Relaxed structures: Sr2Fe2OSe2F2

In Sr2Fe2OSe2F2 at 12 GPa, every Fe atom was replaced by Cr, Mn, Co or Ni. Each began in the structure of Sr2Fe2OSe2F2, and the atoms and the lattice relaxed at 12 GPa within its symmetry.

Sr2Cr2OSe2F2 (I4/mmm), at 12 GPa, spin-polarized, relaxed in HSE06:
{"group": "I4/mmm", "cell": {"a": 4.027, "c": 17.291}, "sites": [["Cr", "4c", 0, 0.5, 0], ["F", "4d", 0, 0.5, 0.25], ["O", "2a", 0, 0, 0], ["Se", "4e", 0, 0, 0.397], ["Sr", "4e", 0, 0, 0.1738]]}

Sr2Mn2OSe2F2 (I4/mmm), at 12 GPa, spin-polarized, relaxed in r2SCAN (doubtful: two programs disagree under PBEsol):
{"group": "I4/mmm", "cell": {"a": 4.096, "c": 16.918}, "sites": [["F", "4d", 0, 0.5, 0.25], ["Mn", "4c", 0, 0.5, 0], ["O", "2a", 0, 0, 0], ["Se", "4e", 0, 0, 0.3949], ["Sr", "4e", 0, 0, 0.1745]]}

Sr2Mn2OSe2F2 (I4/mmm), at 12 GPa, spin-polarized, relaxed in PBEsol (doubtful: two programs disagree under PBEsol):
{"group": "I4/mmm", "cell": {"a": 3.903, "c": 16.661}, "sites": [["F", "4d", 0, 0.5, 0.25], ["Mn", "4c", 0, 0.5, 0], ["O", "2a", 0, 0, 0], ["Se", "4e", 0, 0, 0.4054], ["Sr", "4e", 0, 0, 0.1683]]}

Sr2Mn2OSe2F2 (I4/mmm), at 12 GPa, spin-polarized, relaxed in HSE06:
{"group": "I4/mmm", "cell": {"a": 4.099, "c": 16.965}, "sites": [["F", "4d", 0, 0.5, 0.25], ["Mn", "4c", 0, 0.5, 0], ["O", "2a", 0, 0, 0], ["Se", "4e", 0, 0, 0.3949], ["Sr", "4e", 0, 0, 0.1747]]}

Sr2Co2OSe2F2 (I4/mmm), at 12 GPa, relaxed in r2SCAN:
{"group": "I4/mmm", "cell": {"a": 3.917, "c": 16.34}, "sites": [["Co", "4c", 0, 0.5, 0], ["F", "4d", 0, 0.5, 0.25], ["O", "2a", 0, 0, 0], ["Se", "4e", 0, 0, 0.4091], ["Sr", "4e", 0, 0, 0.1655]]}

Sr2Co2OSe2F2 (I4/mmm), at 12 GPa, relaxed in PBEsol:
{"group": "I4/mmm", "cell": {"a": 3.889, "c": 16.069}, "sites": [["Co", "4c", 0, 0.5, 0], ["F", "4d", 0, 0.5, 0.25], ["O", "2a", 0, 0, 0], ["Se", "4e", 0, 0, 0.4091], ["Sr", "4e", 0, 0, 0.1646]]}

Sr2Co2OSe2F2 (I4/mmm), at 12 GPa, relaxed in HSE06:
{"group": "I4/mmm", "cell": {"a": 3.897, "c": 16.523}, "sites": [["Co", "4c", 0, 0.5, 0], ["F", "4d", 0, 0.5, 0.25], ["O", "2a", 0, 0, 0], ["Se", "4e", 0, 0, 0.4096], ["Sr", "4e", 0, 0, 0.1658]]}

Sr2Ni2OSe2F2 (I4/mmm), at 12 GPa, relaxed in r2SCAN:
{"group": "I4/mmm", "cell": {"a": 3.934, "c": 16.453}, "sites": [["F", "4d", 0, 0.5, 0.25], ["Ni", "4c", 0, 0.5, 0], ["O", "2a", 0, 0, 0], ["Se", "4e", 0, 0, 0.4056], ["Sr", "4e", 0, 0, 0.1662]]}

Sr2Ni2OSe2F2 (I4/mmm), at 12 GPa, relaxed in PBEsol:
{"group": "I4/mmm", "cell": {"a": 3.927, "c": 16.017}, "sites": [["F", "4d", 0, 0.5, 0.25], ["Ni", "4c", 0, 0.5, 0], ["O", "2a", 0, 0, 0], ["Se", "4e", 0, 0, 0.4056], ["Sr", "4e", 0, 0, 0.1651]]}

Sr2Ni2OSe2F2 (I4/mmm), at 12 GPa, relaxed in HSE06:
{"group": "I4/mmm", "cell": {"a": 3.899, "c": 16.723}, "sites": [["F", "4d", 0, 0.5, 0.25], ["Ni", "4c", 0, 0.5, 0], ["O", "2a", 0, 0, 0], ["Se", "4e", 0, 0, 0.4053], ["Sr", "4e", 0, 0, 0.1663]]}
